Tetragonal Cs3KS2 from first principles

This crystal was built from Rb3KS2 (P-4m2) by replacing Rb by Cs.

r2SCAN: meta-GGA DFT (our DFT code), gave the structure
HSE06: hybrid DFT (VASP), at the r2SCAN geometry
PBEsol: plane-wave DFT (VASP), relaxed for itself
SevenNet-l3i5+D3(BJ): machine-learned potential, relaxed for itself

Computing times, on virtual CPUs of a shared AMD EPYC server
Method | k-points | One run
r2SCAN (our DFT code) | 5×5×3 | 20 s on 1 CPU
PBEsol (VASP) | 5×5×3 | not given
rSCAN (Quantum ESPRESSO) | 5×5×3 | not given
SCAN+rVV10 (VASP) | 5×5×3 | not given
DD-PBE0 (VASP) | 3×3×2 | not given
HSE06 (VASP) | 3×3×2 | not given
SevenNet-l3i5+D3(BJ) | n/a | under 1 s on 1 CPU
One run is the wall time to compute the 6-atom cell from scratch, at fixed geometry with those k-points, plus any analysis of its bands, orbitals and charges, which differs between methods. One run of DD-PBE0 (VASP) leaves out the run for its permittivity.

The formation energy's elemental references include the S8 molecule.

The crystal is tetragonal (P-4m2). Its primitive cell in extended XYZ format, in Å:
6
Lattice="5.6626 0 0 0 5.6626 0 0 0 8.0005" pbc="T T T"
S 0 2.831 2.087
S 2.831 0 5.914
K 0 0 4
Cs 0 0 0
Cs 2.831 2.831 0
Cs 2.831 2.831 4

Property | Method and value
Band gap (eV) | r2SCAN gives 2.22, HSE06 gives 2.78, PBEsol gives 1.90
Formation energy (eV/atom) | r2SCAN gives −1.228, PBEsol gives −1.048, SevenNet-l3i5+D3(BJ) gives −1.124
Volume per atom (Å³) | r2SCAN gives 42.76, PBEsol gives 40.82, SevenNet-l3i5+D3(BJ) gives 42.07
Mean static permittivity | r2SCAN gives 7.2, PBEsol gives 7.5
Bulk modulus (GPa) | PBEsol gives 16, SevenNet-l3i5+D3(BJ) gives 16
Harmonic-mean electron mass (m_e) | r2SCAN gives 0.372, PBEsol gives 0.349
Harmonic-mean hole mass (m_e) | r2SCAN gives 2.20, PBEsol gives 1.92
Long-wavelength refractive index | r2SCAN gives 1.79, PBEsol gives 1.89

In r2SCAN the gap is indirect; the valence edge is mainly S p; the conduction edge is mainly Cs s. The hybrid DD-PBE0 in the program VASP disagrees on the band gap, giving 3.87 eV.

At 0 K, r2SCAN finds no imaginary vibration at the zone centre.